Relaxed structures: HfPtBi

Films of HfPtBi with (110) faces were cut to different thicknesses. Each has the bulk's composition, and bare surfaces. The in-plane lattice was held at the bulk's, and all atoms relaxed.

The (110) surface of HfPtBi (I4mm), 4.8 Å film, relaxed in PBE:
6
Lattice="6.3412 0.0007 0 -1.8397 4.4655 0 0 0 15.4135" pbc="T T F"
Bi 1.688 0.695 6.402
Pt 5.195 2.14 6.623
Hf 3.04 3.864 6.651
Hf 3.96 1.631 8.762
Pt 4.275 4.373 8.791
Bi 0.768 2.928 9.012

The (110) surface of HfPtBi (I4mm), 7.2 Å film, relaxed in PBE:
9
Lattice="6.3412 0.0007 0 -1.8397 4.4655 0 0 0 17.827" pbc="T T F"
Bi 1.698 0.699 6.444
Hf 3.073 3.878 6.64
Pt 5.144 2.119 6.654
Hf 3.905 1.609 8.913
Bi 0.831 2.954 8.913
Pt 4.283 4.376 8.913
Pt 5.144 2.119 11.173
Hf 3.073 3.878 11.187
Bi 1.698 0.699 11.383

The (110) surface of HfPtBi (I4mm), 9.7 Å film, relaxed in PBE:
12
Lattice="6.3412 0.0007 0 -1.8397 4.4655 0 0 0 20.2405" pbc="T T F"
Bi 1.721 0.709 6.391
Pt 5.149 2.121 6.623
Hf 3.075 3.878 6.666
Hf 3.908 1.61 8.879
Bi 0.847 2.961 8.928
Pt 4.226 4.353 8.935
Bi 1.767 0.728 11.312
Pt 5.146 2.12 11.305
Hf 2.988 3.843 11.361
Hf 3.995 1.646 13.575
Pt 4.229 4.354 13.618
Bi 0.801 2.942 13.849

The (110) surface of HfPtBi (I4mm), 12.1 Å film, relaxed in PBE:
15
Lattice="6.3412 0.0007 0 -1.8397 4.4655 0 0 0 22.6539" pbc="T T F"
Bi 1.644 0.677 6.39
Pt 5.128 2.113 6.643
Hf 3.046 3.866 6.662
Hf 3.937 1.622 8.925
Bi 0.892 2.979 8.897
Pt 4.261 4.367 8.898
Bi 1.781 0.734 11.327
Pt 5.14 2.117 11.327
Hf 3.039 3.864 11.327
Hf 3.937 1.622 13.729
Bi 0.892 2.979 13.757
Pt 4.261 4.367 13.756
Pt 5.128 2.113 16.011
Hf 3.046 3.866 15.992
Bi 1.644 0.677 16.264
